Relaxed structures: Y3GaSe2

The Ga and Se atoms of Y3GaSe2 were arranged in different patterns on the sites that they share. All patterns used one cell of 12 atoms with 6 of these sites, and the atoms and the lattice relaxed.

Y3GaSe2 (C2/c), relaxed in PBEsol (GPAW) (doubtful: it relaxed to a cell whose proportions differ from the given one's by over 8%):
{"group": "C2/c", "cell": {"a": 7.097, "b": 12.172, "c": 6.953, "beta": 109.65}, "sites": [["Ga", "4e", 0, 0.0849, 0.25], ["Se", "4e", 0, 0.2531, 0.75], ["Se", "4e", 0, 0.4172, 0.25], ["Y", "4d", 0.25, 0.25, 0.5], ["Y", "8f", 0.2479, 0.0829, 0.998]]}

Y3GaSe2 (C2/m), relaxed in PBEsol (GPAW) (doubtful: it relaxed to a cell whose proportions differ from the given one's by over 8%):
{"group": "C2/m", "cell": {"a": 6.988, "b": 12.07, "c": 7.106, "beta": 108.99}, "sites": [["Ga", "4g", 0, 0.3319, 0], ["Se", "2a", 0, 0, 0], ["Se", "2d", 0, 0.5, 0.5], ["Se", "4h", 0, 0.1637, 0.5], ["Y", "4i", 0.2462, 0.5, 0.2449], ["Y", "8j", 0.2496, 0.1671, 0.2472]]}
